Relaxed structures: FeNiB

Hydrostatic pressure was applied to FeNiB. The atoms and the lattice relaxed at each pressure.

FeNiB (Ima2), at 4 GPa, spin-polarized, relaxed in PBEsol (GPAW):
{"group": "Ima2", "cell": {"a": 4.172, "b": 4.977, "c": 4.95}, "sites": [["B", "4a", 0, 0, 0.2503], ["Fe", "4b", 0.25, 0.1679, 0.9165], ["Ni", "4b", 0.25, 0.6639, 0.0832]]}

FeNiB (Ima2), at 8 GPa, spin-polarized, relaxed in PBEsol (GPAW):
{"group": "Ima2", "cell": {"a": 4.149, "b": 4.955, "c": 4.93}, "sites": [["B", "4a", 0, 0, 0.2502], ["Fe", "4b", 0.25, 0.1676, 0.9161], ["Ni", "4b", 0.25, 0.6638, 0.0836]]}

FeNiB (Ima2), at 16 GPa, spin-polarized, relaxed in PBEsol (GPAW):
{"group": "Ima2", "cell": {"a": 4.108, "b": 4.915, "c": 4.893}, "sites": [["B", "4a", 0, 0, 0.2502], ["Fe", "4b", 0.25, 0.1672, 0.9155], ["Ni", "4b", 0.25, 0.6638, 0.0844]]}
